Relaxed structures from a DFT study of C on O's site in HfO2 (Pca21)

They can include metastable forms and reference structures, such as a clean host or a free molecule. Learned potentials proposed many of the starting structures, and made any amorphous part.

A periodic cell (CHf32O63, charge -2), relaxed in r2SCAN:
96
Lattice="10.4923 0 0 5.2462 -10.0601 0 5.2462 0 -10.1175" pbc="T T T"
Hf 15.884 -8.866 -10.111
Hf 15.854 -3.905 -10.105
Hf 10.656 -3.828 -10.102
Hf 13.03 -6.507 -9.742
O 14.505 -9.883 -8.87
O 19.774 -9.853 -8.869
O 9.284 -4.828 -8.862
O 6.629 -0.287 -8.85
O 11.899 -0.174 -8.862
O 17.164 -5.221 -8.84
O 11.922 -5.034 -8.833
O 14.515 -4.896 -8.813
C 11.494 -7.662 -8.575
O 16.502 -7.876 -8.319
O 8.599 -7.197 -8.32
O 5.918 -2.899 -8.261
O 11.206 -2.792 -8.291
O 8.573 -2.177 -8.31
O 13.823 -2.149 -8.303
O 14.021 -7.303 -8.149
Hf 12.877 -8.911 -7.569
Hf 18.214 -8.881 -7.608
Hf 10.366 -6.203 -7.615
Hf 15.626 -6.185 -7.558
Hf 7.7 -3.844 -7.58
Hf 5.083 -1.169 -7.602
Hf 10.311 -1.149 -7.58
Hf 12.975 -3.813 -7.549
O 9.096 -9.87 -6.332
O 14.363 -9.881 -6.295
O 6.492 -5.205 -6.291
O 11.728 -5.215 -6.309
O 9.075 -4.795 -6.295
O 14.354 -4.821 -6.298
O 6.45 -0.185 -6.309
O 11.734 -0.197 -6.344
O 7.189 -7.889 -5.804
O 9.811 -7.193 -5.807
O 7.168 -2.832 -5.775
O 4.543 -2.178 -5.779
O 9.805 -2.177 -5.766
O 12.445 -7.913 -5.701
O 15.086 -7.164 -5.72
O 12.416 -2.858 -5.746
Hf 15.916 -8.891 -5.081
Hf 8.068 -6.2 -5.064
Hf 13.304 -1.174 -5.066
Hf 10.673 -8.859 -5.043
Hf 13.31 -6.198 -5.043
Hf 10.666 -3.878 -5.036
Hf 5.44 -3.845 -5.034
Hf 8.07 -1.176 -5.029
O 9.302 -9.9 -3.817
O 14.545 -9.878 -3.786
O 6.696 -5.221 -3.775
O 11.927 -5.211 -3.78
O 9.302 -4.883 -3.787
O 14.559 -4.847 -3.775
O 6.678 -0.183 -3.783
O 11.901 -0.21 -3.825
O 5.942 -7.893 -3.323
O 8.594 -7.246 -3.312
O 13.803 -7.198 -3.258
O 5.948 -2.847 -3.251
O 11.169 -7.888 -3.214
O 11.182 -2.867 -3.224
O 3.316 -2.181 -3.246
O 8.573 -2.205 -3.247
Hf 7.688 -8.909 -2.591
Hf 12.935 -8.867 -2.521
Hf 5.089 -6.227 -2.522
Hf 7.706 -3.896 -2.463
Hf 12.93 -3.861 -2.509
Hf 5.076 -1.173 -2.526
Hf 10.302 -1.188 -2.501
Hf 10.249 -6.217 -2.438
O 9.048 -9.871 -1.286
O 14.255 -9.927 -1.3
O 3.798 -4.845 -1.257
O 9.119 -4.77 -1.276
O 1.223 -0.217 -1.284
O 6.41 -0.17 -1.26
O 6.372 -5.179 -1.247
O 11.69 -5.249 -1.239
O 7.089 -7.843 -0.973
O 4.451 -7.257 -0.821
O 12.367 -7.877 -0.723
O 9.68 -7.221 -0.667
O 1.896 -2.882 -0.699
O 7.143 -2.816 -0.733
O 4.52 -2.166 -0.734
O 9.791 -2.163 -0.679
Hf 5.468 -8.838 -0.003
Hf 13.289 -6.208 -0.002
Hf 2.775 -1.182 -0.018
Hf 8.026 -1.156 0

A periodic cell (CHf32O63), relaxed in r2SCAN:
96
Lattice="10.4923 0 0 5.2462 -10.0601 0 5.2462 0 -10.1175" pbc="T T T"
Hf 10.771 -8.81 -10.071
Hf 15.893 -3.885 -10.081
Hf 10.668 -3.82 -10.102
O 19.798 -9.846 -8.855
O 11.943 -5.035 -8.874
O 9.286 -4.803 -8.85
O 11.912 -0.157 -8.853
O 14.509 -9.858 -8.84
O 17.211 -5.23 -8.82
O 14.554 -5.008 -8.83
O 6.622 -0.311 -8.844
C 11.653 -7.616 -8.439
O 13.175 -7.294 -8.371
O 16.368 -7.863 -8.303
O 8.671 -7.239 -8.338
O 5.916 -2.925 -8.254
O 11.201 -2.805 -8.291
O 13.828 -2.194 -8.333
O 8.564 -2.142 -8.288
Hf 18.201 -8.887 -7.594
Hf 10.32 -6.145 -7.576
Hf 7.721 -3.824 -7.568
Hf 5.045 -1.193 -7.602
Hf 10.338 -1.169 -7.568
Hf 12.922 -9.136 -7.52
Hf 15.681 -6.139 -7.507
Hf 12.963 -3.841 -7.548
O 9.07 -9.873 -6.338
O 14.363 -9.925 -6.262
O 6.478 -5.196 -6.294
O 11.723 -5.226 -6.31
O 9.068 -4.801 -6.275
O 14.35 -4.843 -6.312
O 6.432 -0.24 -6.302
O 11.722 -0.182 -6.327
O 15.008 -7.23 -5.852
O 7.159 -7.855 -5.826
O 9.801 -7.189 -5.781
O 12.41 -2.861 -5.758
O 4.523 -2.182 -5.782
O 9.806 -2.192 -5.765
O 12.463 -7.977 -5.654
O 7.167 -2.854 -5.749
Hf 15.913 -8.894 -5.067
Hf 13.284 -6.234 -5.053
Hf 13.295 -1.177 -5.05
Hf 10.68 -8.862 -5.05
Hf 8.067 -6.206 -5.031
Hf 10.672 -3.866 -5.022
Hf 5.415 -3.833 -5.026
Hf 8.069 -1.211 -4.993
O 9.296 -9.887 -3.811
O 14.552 -9.874 -3.773
O 6.676 -5.21 -3.786
O 11.916 -5.234 -3.774
O 9.301 -4.856 -3.758
O 14.537 -4.856 -3.791
O 6.672 -0.197 -3.774
O 11.902 -0.203 -3.805
O 5.962 -7.87 -3.332
O 8.594 -7.219 -3.275
O 13.823 -7.208 -3.258
O 11.173 -7.901 -3.208
O 11.197 -2.863 -3.224
O 5.948 -2.848 -3.244
O 3.326 -2.177 -3.235
O 8.594 -2.192 -3.235
Hf 7.701 -8.902 -2.574
Hf 12.95 -8.889 -2.52
Hf 5.07 -6.225 -2.539
Hf 10.311 -6.218 -2.482
Hf 7.697 -3.857 -2.515
Hf 12.937 -3.861 -2.516
Hf 5.081 -1.157 -2.523
Hf 10.324 -1.168 -2.485
O 9.072 -9.859 -1.276
O 14.274 -9.931 -1.291
O 6.419 -5.204 -1.262
O 3.827 -4.839 -1.261
O 1.223 -0.173 -1.257
O 6.432 -0.173 -1.256
O 11.688 -5.222 -1.236
O 9.048 -4.827 -1.239
O 7.152 -7.856 -0.901
O 4.504 -7.241 -0.79
O 12.387 -7.871 -0.708
O 9.73 -7.195 -0.672
O 1.91 -2.873 -0.692
O 7.148 -2.823 -0.749
O 9.797 -2.19 -0.689
O 4.532 -2.149 -0.712
Hf 10.648 -8.867 -0.007
Hf 7.913 -6.194 -0.028
Hf 13.314 -6.203 -0.006
Hf 2.797 -1.185 -0.023
Hf 8.038 -1.157 -0.007

A periodic cell (CHf32O63, charge +2), relaxed in r2SCAN:
96
Lattice="10.4923 0 0 5.2462 -10.0601 0 5.2462 0 -10.1175" pbc="T T T"
Hf 8.029 -1.172 -10.095
O 11.859 -10.046 -8.881
O 14.552 -9.875 -8.852
O 19.79 -9.82 -8.879
O 11.839 -5.256 -8.873
O 17.115 -5.213 -8.85
O 14.488 -4.852 -8.861
O 9.182 -4.701 -8.906
O 11.926 -0.173 -8.853
O 16.476 -7.854 -8.331
O 8.705 -7.184 -8.339
O 13.748 -7.242 -8.328
O 11.186 -2.871 -8.333
O 5.946 -2.805 -8.331
O 8.525 -2.091 -8.254
O 13.824 -2.146 -8.314
Hf 13.03 -8.976 -7.559
Hf 18.21 -8.854 -7.595
Hf 15.545 -6.2 -7.592
Hf 10.257 -5.941 -7.603
Hf 7.639 -3.812 -7.6
Hf 12.941 -3.835 -7.606
Hf 10.357 -1.172 -7.591
Hf 5.067 -1.132 -7.588
C 11.125 -7.816 -6.78
O 9.08 -9.898 -6.334
O 14.364 -9.859 -6.316
O 6.418 -5.217 -6.332
O 11.707 -5.142 -6.318
O 9.054 -4.861 -6.328
O 14.324 -4.804 -6.334
O 6.588 -0.364 -6.307
O 11.713 -0.151 -6.335
O 10.04 -7.283 -5.953
O 12.337 -7.78 -5.869
O 7.222 -7.851 -5.796
O 15 -7.211 -5.801
O 12.418 -2.831 -5.807
O 9.815 -2.178 -5.793
O 4.566 -2.146 -5.777
O 7.197 -2.933 -5.726
Hf 15.926 -8.877 -5.051
Hf 5.414 -3.824 -5.054
Hf 8.085 -1.224 -5.062
Hf 13.277 -1.179 -5.056
Hf 10.698 -9.099 -5.047
Hf 7.968 -6.148 -5.018
Hf 13.329 -6.102 -5.038
Hf 10.685 -3.832 -5.024
O 9.276 -9.913 -3.784
O 14.541 -9.887 -3.816
O 6.66 -5.227 -3.8
O 11.924 -5.209 -3.786
O 9.299 -4.873 -3.814
O 14.543 -4.848 -3.802
O 6.676 -0.235 -3.789
O 11.919 -0.175 -3.807
O 11.208 -7.91 -3.307
O 8.595 -7.229 -3.319
O 13.831 -7.221 -3.297
O 11.217 -2.855 -3.259
O 3.331 -2.197 -3.256
O 8.596 -2.208 -3.254
O 5.968 -7.888 -3.244
O 5.946 -2.88 -3.217
Hf 10.314 -1.196 -2.561
Hf 7.716 -8.892 -2.535
Hf 12.921 -8.874 -2.548
Hf 5.065 -6.219 -2.523
Hf 10.336 -6.233 -2.541
Hf 7.703 -3.863 -2.519
Hf 12.946 -3.852 -2.5
Hf 5.061 -1.204 -2.501
O 9.054 -9.882 -1.255
O 14.317 -9.883 -1.302
O 6.456 -5.227 -1.283
O 11.684 -5.218 -1.265
O 3.829 -4.872 -1.282
O 9.077 -4.852 -1.279
O 1.202 -0.227 -1.303
O 6.444 -0.188 -1.265
O 12.396 -7.872 -0.752
O 9.749 -7.232 -0.759
O 7.098 -7.901 -0.686
O 4.528 -7.214 -0.722
O 1.909 -2.858 -0.706
O 7.153 -2.858 -0.722
O 4.503 -2.172 -0.706
O 9.777 -2.165 -0.729
Hf 5.335 -8.981 -0.172
Hf 10.667 -8.889 -0.004
Hf 8.029 -6.219 -0.02
Hf 13.261 -6.19 -0.001
Hf 5.408 -3.852 -0.043
Hf 10.641 -3.861 -0.009
Hf 8.025 -1.183 -0.003

A periodic cell (CHf32O63, charge +4), relaxed in r2SCAN:
96
Lattice="10.4923 0 0 5.2462 -10.0601 0 5.2462 0 -10.1175" pbc="T T T"
Hf 7.998 -1.186 -10.095
Hf 13.274 -1.188 -10.111
O 11.881 -9.984 -8.88
O 19.804 -9.822 -8.852
O 11.814 -5.267 -8.905
O 14.479 -4.857 -8.87
O 9.146 -4.656 -8.938
O 11.93 -0.182 -8.851
O 14.594 -9.891 -8.85
O 17.111 -5.206 -8.846
O 5.942 -2.777 -8.353
O 16.49 -7.844 -8.348
O 8.749 -7.192 -8.337
O 13.761 -7.239 -8.339
O 11.179 -2.91 -8.332
O 13.817 -2.15 -8.297
O 8.507 -2.057 -8.231
Hf 10.186 -5.877 -7.729
Hf 13.18 -9.012 -7.642
Hf 18.196 -8.869 -7.595
Hf 15.561 -6.188 -7.598
Hf 12.947 -3.852 -7.622
Hf 7.61 -3.782 -7.604
Hf 10.384 -1.214 -7.586
Hf 5.055 -1.131 -7.566
C 11.354 -7.421 -6.614
O 14.385 -9.88 -6.308
O 9.075 -9.847 -6.279
O 6.409 -5.184 -6.325
O 11.702 -5.216 -6.342
O 9.054 -4.916 -6.349
O 14.338 -4.784 -6.331
O 6.511 -0.158 -6.338
O 11.72 -0.165 -6.33
O 10.211 -7.372 -5.965
O 12.362 -7.837 -5.879
O 7.223 -7.834 -5.821
O 14.993 -7.22 -5.813
O 7.154 -2.868 -5.763
O 12.406 -2.872 -5.816
O 9.8 -2.204 -5.798
O 4.561 -2.103 -5.761
Hf 8.086 -1.211 -5.071
Hf 15.944 -8.878 -5.04
Hf 7.914 -6.131 -5.003
Hf 13.398 -6.07 -4.998
Hf 10.674 -3.853 -5.028
Hf 5.401 -3.798 -5.049
Hf 13.244 -1.212 -5.048
Hf 10.614 -9.183 -4.863
O 14.536 -9.879 -3.814
O 6.641 -5.206 -3.795
O 11.912 -5.235 -3.798
O 9.278 -4.886 -3.828
O 14.54 -4.854 -3.802
O 6.666 -0.265 -3.787
O 11.917 -0.174 -3.798
O 9.253 -9.983 -3.706
O 8.627 -7.286 -3.391
O 5.982 -7.875 -3.254
O 11.212 -7.938 -3.303
O 13.838 -7.227 -3.294
O 11.201 -2.87 -3.278
O 3.322 -2.236 -3.26
O 8.586 -2.2 -3.288
O 5.937 -2.894 -3.205
Hf 10.322 -6.234 -2.55
Hf 10.309 -1.208 -2.565
Hf 7.702 -8.894 -2.5
Hf 12.944 -8.89 -2.54
Hf 5.072 -6.226 -2.501
Hf 12.922 -3.861 -2.496
Hf 7.711 -3.85 -2.522
Hf 5.046 -1.267 -2.432
O 14.314 -9.889 -1.291
O 6.471 -5.23 -1.295
O 11.674 -5.235 -1.266
O 3.823 -4.877 -1.293
O 9.081 -4.863 -1.295
O 1.187 -0.236 -1.295
O 6.447 -0.194 -1.267
O 9.04 -9.895 -1.221
O 12.401 -7.878 -0.764
O 9.733 -7.251 -0.792
O 9.754 -2.184 -0.75
O 7.085 -7.895 -0.698
O 4.523 -7.206 -0.709
O 1.892 -2.865 -0.716
O 7.138 -2.848 -0.732
O 4.479 -2.185 -0.676
Hf 5.328 -8.982 -0.173
Hf 5.422 -3.858 -0.073
Hf 10.682 -8.89 -0.024
Hf 8.033 -6.22 -0.041
Hf 13.231 -6.186 -0.029
Hf 10.629 -3.861 -0.019

A periodic cell (CHf32O63, charge -1, atomic moments summing to 0.6 μB), relaxed in r2SCAN:
96
Lattice="10.4923 0 0 5.2462 -10.0601 0 5.2462 0 -10.1175" pbc="T T T"
Hf 15.907 -8.888 -10.116
Hf 13.263 -6.221 -10.086
Hf 18.533 -6.207 -10.109
Hf 10.663 -3.851 -10.109
Hf 15.904 -3.866 -10.099
O 14.535 -9.893 -8.869
O 19.773 -9.853 -8.872
O 9.26 -4.807 -8.866
O 6.666 -0.303 -8.869
O 11.912 -0.184 -8.862
O 11.915 -5.185 -8.837
O 17.139 -5.226 -8.85
O 14.525 -4.847 -8.841
C 11.173 -7.903 -8.254
O 16.424 -7.902 -8.296
O 8.516 -7.153 -8.275
O 13.811 -7.214 -8.297
O 5.932 -2.883 -8.283
O 11.206 -2.849 -8.304
O 8.585 -2.18 -8.298
O 13.827 -2.162 -8.308
Hf 12.935 -8.929 -7.589
Hf 18.201 -8.875 -7.597
Hf 15.563 -6.207 -7.578
Hf 10.302 -6.136 -7.558
Hf 7.684 -3.852 -7.582
Hf 12.953 -3.842 -7.569
Hf 10.325 -1.172 -7.582
Hf 5.092 -1.149 -7.608
O 9.102 -9.858 -6.343
O 14.372 -9.897 -6.303
O 6.445 -5.22 -6.317
O 11.709 -5.205 -6.297
O 9.038 -4.798 -6.278
O 14.326 -4.839 -6.318
O 6.487 -0.225 -6.317
O 11.731 -0.191 -6.34
O 7.18 -7.894 -5.774
O 15.056 -7.193 -5.768
O 7.164 -2.854 -5.767
O 12.416 -2.851 -5.765
O 4.545 -2.168 -5.784
O 9.803 -2.179 -5.771
O 12.492 -7.946 -5.661
O 9.797 -7.149 -5.708
Hf 10.695 -8.855 -5.098
Hf 15.919 -8.895 -5.07
Hf 5.422 -3.848 -5.055
Hf 8.056 -1.175 -5.05
Hf 13.307 -1.163 -5.072
Hf 8.039 -6.202 -5.04
Hf 13.296 -6.21 -5.043
Hf 10.665 -3.855 -5.031
O 9.294 -9.863 -3.821
O 14.537 -9.867 -3.791
O 6.666 -5.21 -3.784
O 11.917 -5.22 -3.777
O 9.292 -4.84 -3.764
O 14.538 -4.838 -3.79
O 6.665 -0.192 -3.793
O 11.908 -0.194 -3.818
O 5.95 -7.891 -3.263
O 11.181 -7.896 -3.229
O 8.562 -7.194 -3.229
O 13.816 -7.192 -3.237
O 5.95 -2.854 -3.245
O 11.197 -2.86 -3.231
O 3.326 -2.165 -3.25
O 8.578 -2.183 -3.249
Hf 7.7 -8.9 -2.553
Hf 12.94 -8.884 -2.533
Hf 5.068 -6.212 -2.526
Hf 10.313 -6.216 -2.51
Hf 7.697 -3.858 -2.514
Hf 12.945 -3.853 -2.518
Hf 5.079 -1.159 -2.544
Hf 10.318 -1.168 -2.519
O 9.084 -9.865 -1.281
O 14.292 -9.911 -1.29
O 6.436 -5.219 -1.25
O 11.691 -5.221 -1.256
O 3.826 -4.843 -1.265
O 1.238 -0.21 -1.292
O 6.442 -0.188 -1.267
O 9.055 -4.855 -1.242
O 7.171 -7.883 -0.769
O 4.503 -7.222 -0.771
O 12.403 -7.891 -0.712
O 9.783 -7.198 -0.697
O 1.924 -2.876 -0.702
O 7.166 -2.853 -0.72
O 4.55 -2.177 -0.735
O 9.794 -2.181 -0.716
Hf 5.45 -8.857 -0.013
Hf 2.806 -1.183 -0.011
Hf 8.041 -1.169 0

A periodic cell (CHf32O63, charge +1, atomic moments summing to 0.7 μB), relaxed in r2SCAN:
96
Lattice="10.4923 0 0 5.2462 -10.0601 0 5.2462 0 -10.1175" pbc="T T T"
Hf 15.899 -3.878 -10.083
Hf 10.674 -3.817 -10.115
O 11.931 -5.062 -8.891
O 9.275 -4.778 -8.852
O 6.617 -0.288 -8.866
O 14.531 -9.857 -8.829
O 19.798 -9.843 -8.835
O 17.211 -5.215 -8.82
O 14.548 -5.038 -8.836
O 11.924 -0.156 -8.846
C 11.667 -7.628 -8.371
O 13.06 -7.33 -8.395
O 16.374 -7.853 -8.316
O 8.656 -7.224 -8.337
O 5.915 -2.916 -8.257
O 11.2 -2.816 -8.299
O 13.829 -2.202 -8.34
O 8.556 -2.117 -8.272
Hf 18.195 -8.876 -7.579
Hf 10.273 -6.097 -7.583
Hf 7.713 -3.805 -7.564
Hf 12.957 -3.849 -7.556
Hf 5.04 -1.198 -7.589
Hf 10.355 -1.178 -7.556
Hf 12.954 -9.195 -7.509
Hf 15.705 -6.133 -7.5
O 9.07 -9.873 -6.328
O 6.485 -5.187 -6.289
O 11.715 -5.227 -6.324
O 14.345 -4.853 -6.319
O 9.072 -4.809 -6.29
O 6.438 -0.262 -6.301
O 11.719 -0.173 -6.316
O 14.37 -9.939 -6.234
O 14.995 -7.245 -5.876
O 7.145 -7.844 -5.819
O 9.791 -7.197 -5.806
O 12.413 -2.857 -5.774
O 4.523 -2.183 -5.782
O 9.807 -2.201 -5.76
O 12.44 -7.968 -5.72
O 7.171 -2.861 -5.74
Hf 10.677 -8.869 -5.055
Hf 13.281 -6.24 -5.063
Hf 15.913 -8.891 -5.048
Hf 8.067 -6.206 -5.027
Hf 10.683 -3.866 -5.026
Hf 5.412 -3.831 -5.02
Hf 8.068 -1.222 -4.979
Hf 13.294 -1.175 -5.042
O 9.295 -9.878 -3.799
O 14.554 -9.879 -3.751
O 6.671 -5.213 -3.789
O 11.922 -5.236 -3.778
O 9.304 -4.855 -3.769
O 14.534 -4.856 -3.793
O 6.673 -0.188 -3.777
O 11.913 -0.191 -3.794
O 5.965 -7.871 -3.305
O 8.59 -7.208 -3.256
O 13.834 -7.219 -3.279
O 11.189 -7.89 -3.234
O 11.21 -2.863 -3.236
O 5.954 -2.842 -3.244
O 3.336 -2.178 -3.236
O 8.598 -2.185 -3.218
Hf 7.702 -8.888 -2.545
Hf 12.95 -8.885 -2.523
Hf 5.067 -6.219 -2.539
Hf 10.324 -6.214 -2.491
Hf 7.696 -3.855 -2.529
Hf 12.946 -3.863 -2.518
Hf 5.082 -1.153 -2.522
Hf 10.339 -1.185 -2.501
O 9.075 -9.86 -1.263
O 6.438 -5.205 -1.278
O 3.835 -4.842 -1.262
O 9.064 -4.812 -1.252
O 1.217 -0.183 -1.266
O 6.456 -0.177 -1.257
O 14.324 -9.878 -1.249
O 11.691 -5.219 -1.237
O 7.117 -7.87 -0.82
O 4.512 -7.23 -0.768
O 12.385 -7.863 -0.725
O 9.719 -7.203 -0.678
O 1.912 -2.871 -0.693
O 7.157 -2.83 -0.745
O 9.803 -2.175 -0.689
O 4.538 -2.148 -0.71
Hf 7.937 -6.157 -0.074
Hf 5.432 -8.895 -0.02
Hf 10.659 -8.87 -0.005
Hf 13.302 -6.198 -0.008
Hf 2.803 -1.19 -0.018
Hf 8.042 -1.167 -0.002

A periodic cell (CHf32O63, charge +3, atomic moments summing to 0.7 μB), relaxed in r2SCAN:
96
Lattice="10.4923 0 0 5.2462 -10.0601 0 5.2462 0 -10.1175" pbc="T T T"
Hf 8.011 -1.181 -10.094
Hf 13.275 -1.186 -10.111
O 11.871 -10.043 -8.882
O 14.579 -9.889 -8.855
O 19.797 -9.824 -8.862
O 11.832 -5.262 -8.883
O 14.485 -4.856 -8.864
O 9.171 -4.678 -8.915
O 17.117 -5.211 -8.844
O 11.931 -0.174 -8.85
O 16.483 -7.847 -8.34
O 8.726 -7.188 -8.347
O 13.762 -7.244 -8.337
O 11.182 -2.886 -8.338
O 5.941 -2.799 -8.339
O 13.818 -2.15 -8.303
O 8.516 -2.076 -8.242
Hf 10.224 -5.914 -7.652
Hf 13.103 -8.998 -7.61
Hf 18.204 -8.854 -7.596
Hf 15.547 -6.197 -7.593
Hf 7.626 -3.797 -7.597
Hf 12.935 -3.845 -7.608
Hf 10.372 -1.192 -7.586
Hf 5.059 -1.138 -7.58
C 11.293 -7.665 -6.763
O 9.081 -9.871 -6.306
O 14.374 -9.873 -6.314
O 6.402 -5.196 -6.323
O 11.693 -5.159 -6.322
O 9.042 -4.899 -6.329
O 14.324 -4.793 -6.33
O 6.54 -0.254 -6.313
O 11.717 -0.151 -6.33
O 10.142 -7.376 -6.022
O 12.368 -7.815 -5.881
O 7.23 -7.838 -5.809
O 14.999 -7.21 -5.802
O 12.411 -2.839 -5.812
O 9.804 -2.193 -5.798
O 4.562 -2.124 -5.772
O 7.174 -2.896 -5.744
Hf 8.084 -1.215 -5.069
Hf 13.261 -1.192 -5.053
Hf 15.936 -8.871 -5.046
Hf 7.924 -6.131 -5.001
Hf 13.353 -6.083 -5.022
Hf 5.401 -3.807 -5.05
Hf 10.679 -3.838 -5.026
Hf 10.648 -9.143 -4.942
O 14.542 -9.878 -3.814
O 6.642 -5.211 -3.79
O 11.915 -5.221 -3.785
O 9.284 -4.876 -3.817
O 14.536 -4.847 -3.798
O 6.676 -0.246 -3.782
O 11.924 -0.167 -3.799
O 9.274 -9.944 -3.742
O 8.613 -7.258 -3.364
O 11.207 -7.919 -3.318
O 13.829 -7.221 -3.3
O 11.211 -2.86 -3.267
O 3.325 -2.21 -3.259
O 8.588 -2.199 -3.273
O 5.976 -7.875 -3.25
O 5.94 -2.885 -3.212
Hf 10.311 -1.201 -2.563
Hf 7.706 -8.886 -2.509
Hf 12.933 -8.877 -2.543
Hf 5.061 -6.222 -2.512
Hf 10.327 -6.23 -2.545
Hf 7.708 -3.852 -2.517
Hf 12.934 -3.853 -2.497
Hf 5.054 -1.238 -2.46
O 14.312 -9.887 -1.296
O 6.463 -5.231 -1.285
O 11.679 -5.226 -1.263
O 3.824 -4.874 -1.282
O 9.078 -4.858 -1.285
O 1.189 -0.227 -1.299
O 6.446 -0.189 -1.262
O 9.045 -9.89 -1.237
O 12.398 -7.871 -0.763
O 9.74 -7.244 -0.782
O 7.093 -7.901 -0.687
O 4.524 -7.216 -0.724
O 1.901 -2.863 -0.71
O 7.147 -2.852 -0.729
O 4.493 -2.182 -0.692
O 9.768 -2.173 -0.74
Hf 5.333 -8.98 -0.159
Hf 5.417 -3.859 -0.053
Hf 10.677 -8.886 -0.013
Hf 8.033 -6.221 -0.027
Hf 13.252 -6.191 -0.009
Hf 10.636 -3.862 -0.012

A periodic cell (CHf32O63, charge -2), relaxed in r2SCAN:
96
Lattice="10.4923 0 0 5.2462 -10.0601 0 5.2462 0 -10.1175" pbc="T T T"
Hf 10.668 -8.879 -10.092
Hf 15.912 -8.885 -10.104
Hf 18.542 -6.211 -10.097
Hf 15.904 -3.857 -10.091
Hf 8.049 -1.169 -10.1
Hf 13.292 -1.201 -10.08
O 11.898 -5.208 -8.951
O 14.533 -4.876 -8.866
O 9.284 -4.808 -8.857
O 11.93 -0.163 -8.851
O 14.548 -9.888 -8.845
O 19.792 -9.862 -8.846
O 17.16 -5.216 -8.842
O 6.672 -0.186 -8.847
O 11.22 -2.815 -8.392
O 11.204 -7.894 -8.294
O 16.433 -7.885 -8.309
O 8.536 -7.208 -8.328
O 13.822 -7.222 -8.334
O 5.949 -2.87 -8.288
O 8.568 -2.168 -8.305
O 13.837 -2.16 -8.307
Hf 12.937 -8.875 -7.561
Hf 18.195 -8.87 -7.581
Hf 10.366 -6.156 -7.558
Hf 15.567 -6.198 -7.584
Hf 7.714 -3.868 -7.584
Hf 5.053 -1.191 -7.576
Hf 10.336 -1.197 -7.574
Hf 12.882 -3.942 -7.531
O 9.066 -9.88 -6.325
O 14.322 -9.879 -6.321
O 6.472 -5.24 -6.329
C 11.744 -5.247 -6.308
O 9.032 -4.864 -6.319
O 14.423 -4.782 -6.333
O 6.455 -0.212 -6.323
O 11.677 -0.156 -6.325
O 7.141 -7.888 -5.773
O 9.742 -7.265 -5.779
O 15.015 -7.204 -5.809
O 7.163 -2.867 -5.774
O 12.382 -2.747 -5.811
O 9.768 -2.192 -5.816
O 12.44 -7.965 -5.715
O 4.556 -2.147 -5.745
Hf 10.679 -8.891 -5.056
Hf 15.889 -8.872 -5.064
Hf 8.05 -6.218 -5.061
Hf 13.25 -6.148 -5.095
Hf 5.424 -3.866 -5.072
Hf 10.708 -3.905 -5.074
Hf 8.053 -1.186 -5.066
Hf 13.286 -1.157 -5.051
O 9.288 -9.856 -3.778
O 14.53 -9.878 -3.793
O 6.65 -5.223 -3.819
O 9.285 -4.865 -3.796
O 14.518 -4.828 -3.797
O 6.664 -0.211 -3.783
O 11.904 -0.178 -3.792
O 11.919 -5.221 -3.696
O 5.947 -7.883 -3.252
O 8.585 -2.183 -3.261
O 11.186 -7.896 -3.237
O 8.565 -7.2 -3.225
O 13.818 -7.215 -3.195
O 5.948 -2.863 -3.243
O 11.222 -2.841 -3.208
O 3.326 -2.159 -3.241
Hf 7.696 -3.87 -2.554
Hf 7.693 -8.883 -2.524
Hf 12.937 -8.889 -2.521
Hf 5.047 -6.206 -2.543
Hf 10.332 -6.197 -2.522
Hf 12.941 -3.841 -2.5
Hf 5.076 -1.174 -2.529
Hf 10.318 -1.179 -2.522
O 9.068 -9.866 -1.256
O 14.309 -9.881 -1.253
O 6.456 -5.22 -1.315
O 3.833 -4.848 -1.262
O 9.075 -4.836 -1.271
O 1.201 -0.188 -1.258
O 6.435 -0.185 -1.254
O 11.688 -5.213 -1.221
O 7.173 -2.852 -0.761
O 7.167 -7.892 -0.719
O 12.41 -7.885 -0.717
O 4.557 -7.197 -0.705
O 9.797 -7.206 -0.724
O 1.925 -2.86 -0.681
O 4.535 -2.172 -0.734
O 9.799 -2.173 -0.715
Hf 8.047 -6.205 -0.011
Hf 5.432 -3.862 -0.022
